Computed properties of ScZrInGa (P4mm)

The starting structure is a calculated one from the Alexandria database (agm005194836).

How was it computed?
Structure relaxed by r2SCAN in the program VASP. Also run on that structure: the hybrid HSE06 (VASP). Relaxed separately: PBEsol (VASP) and the machine-learned potential PET-MAD-S 1.6.

Computing times, on virtual CPUs of a shared Intel Xeon server
Method | k-points | One run
r2SCAN (VASP) | 12×12×4 | not given
r2SCAN (GPAW) | 12×12×4 | 86 s on 8 CPUs
PBEsol (VASP) | 12×12×4 | not given
TASK (VASP) | 12×12×4 | not given
HSE06 (VASP) | 12×12×4 | not given
PET-MAD-S 1.6 | n/a | under 1 s on 1 CPU
One run is the wall time to compute the 4-atom cell from scratch, at fixed geometry with those k-points, plus any analysis of its bands, orbitals and charges, which differs between methods. HSE06 (VASP) takes its exact exchange from every second k-point along each axis.

The Fermi velocity is from interpolated bands, which at times puts it 10 to 20% too low. HSE06 tends to make a metal's bands too wide and its moments too large, so a GGA is often nearer to measurement. The density of states is a broadened average over interpolated bands, and can be 20% or more from the value at the Fermi level itself.

Where are the atoms?
Tetragonal, P4mm (No. 99), with a = 3.099 Å, c = 8.460 Å
Sc 1a (0, 0, 0.998)
Ga 1b (1/2, 1/2, 0.223)
Zr 1a (0, 0, 0.455)
In 1b (1/2, 1/2, 0.726)

What does the calculation predict?
Property | r2SCAN | HSE06 | PBEsol | PET-MAD-S 1.6
Formation energy (eV/atom) | −0.545 | n/a | −0.522 | −0.551
Volume per atom (Å³) | 20.31 | n/a | 19.69 | 20.31
Bulk modulus (GPa) | n/a | n/a | 93 | 80
Density of states at E_F (states/eV per atom) | 0.90 | 0.53 | 0.94 | n/a
Shear modulus (GPa) | n/a | n/a | 49 | 40
Debye temperature from elasticity (K) | n/a | n/a | 329 | 300
Highest phonon at Γ (cm⁻¹) | n/a | n/a | 229 | 223
Mean Fermi velocity (10⁵ m/s) | 2.7 | 5.5 | 2.5 | n/a

It has no band gap in r2SCAN, and the states at the Fermi level are mainly Sc d and Zr d. It has none in HSE06 either. With 15×15×6 k-points in place of 12×12×4, r2SCAN gives a mean Fermi velocity of 3.0 × 10⁵ m/s.

What is known of its stability?
At 0 K, PBEsol finds no imaginary vibration at the zone centre, though PET-MAD-S 1.6 finds a vibration that is very soft or unstable.